Relaxed structures: Co

In pure Co, one Co atom in 27 was replaced by Cd, In or Sb. All runs used one cell of 27 atoms, in which the atoms and the lattice relaxed.

Cd substituting for Co in Co (Fm-3m), 1 in 27, spin-polarized, relaxed in r2SCAN:
{"group": "Fm-3m", "cell": {"a": 10.638}, "sites": [["Cd", "4a", 0, 0, 0], ["Co", "24e", 0, 0, 0.3329], ["Co", "32f", 0.1671, 0.1671, 0.3329], ["Co", "48h", 0, 0.1716, 0.1716]]}

Cd substituting for Co in Co (Fm-3m), 1 in 27, spin-polarized, relaxed in PBEsol:
{"group": "Fm-3m", "cell": {"a": 10.501}, "sites": [["Cd", "4a", 0, 0, 0], ["Co", "24e", 0, 0, 0.3326], ["Co", "32f", 0.1669, 0.1669, 0.3331], ["Co", "48h", 0, 0.1723, 0.1723]]}

In substituting for Co in Co (Fm-3m), 1 in 27, spin-polarized, relaxed in r2SCAN:
{"group": "Fm-3m", "cell": {"a": 10.646}, "sites": [["Co", "24e", 0, 0, 0.333], ["Co", "32f", 0.1673, 0.1673, 0.3327], ["Co", "48h", 0, 0.172, 0.172], ["In", "4a", 0, 0, 0]]}

In substituting for Co in Co (Fm-3m), 1 in 27, spin-polarized, relaxed in PBEsol:
{"group": "Fm-3m", "cell": {"a": 10.506}, "sites": [["Co", "24e", 0, 0, 0.3327], ["Co", "32f", 0.1669, 0.1669, 0.3331], ["Co", "48h", 0, 0.1726, 0.1726], ["In", "4a", 0, 0, 0]]}

Sb substituting for Co in Co (Fm-3m), 1 in 27, spin-polarized, relaxed in r2SCAN:
{"group": "Fm-3m", "cell": {"a": 10.647}, "sites": [["Co", "24e", 0, 0, 0.3338], ["Co", "32f", 0.1674, 0.1674, 0.3326], ["Co", "48h", 0, 0.172, 0.172], ["Sb", "4a", 0, 0, 0]]}

Sb substituting for Co in Co (Fm-3m), 1 in 27, spin-polarized, relaxed in PBEsol:
{"group": "Fm-3m", "cell": {"a": 10.497}, "sites": [["Co", "24e", 0, 0, 0.3334], ["Co", "32f", 0.167, 0.167, 0.333], ["Co", "48h", 0, 0.1724, 0.1724], ["Sb", "4a", 0, 0, 0]]}
